Relaxed structures: ZrAuCu4

In ZrAuCu4, every Au atom was replaced by Ni or Ag. Each began in the structure of ZrAuCu4, and the atoms and the lattice relaxed within its symmetry.

ZrAgCu4 (F-43m), relaxed in r2SCAN:
{"group": "F-43m", "cell": {"a": 6.935}, "sites": [["Ag", "4c", 0.25, 0.25, 0.25], ["Cu", "16e", 0.1245, 0.1245, 0.6245], ["Zr", "4a", 0, 0, 0]]}

ZrNiCu4 (F-43m), held on the lattice of ZrAuCu4, relaxed in r2SCAN:
{"group": "F-43m", "cell": {"a": 6.919}, "sites": [["Cu", "16e", 0.124, 0.124, 0.624], ["Ni", "4c", 0.25, 0.25, 0.25], ["Zr", "4a", 0, 0, 0]]}

ZrNiCu4 (F-43m), held on the lattice of ZrAuCu4, relaxed in PBEsol:
{"group": "F-43m", "cell": {"a": 6.88}, "sites": [["Cu", "16e", 0.1241, 0.1241, 0.6241], ["Ni", "4c", 0.25, 0.25, 0.25], ["Zr", "4a", 0, 0, 0]]}
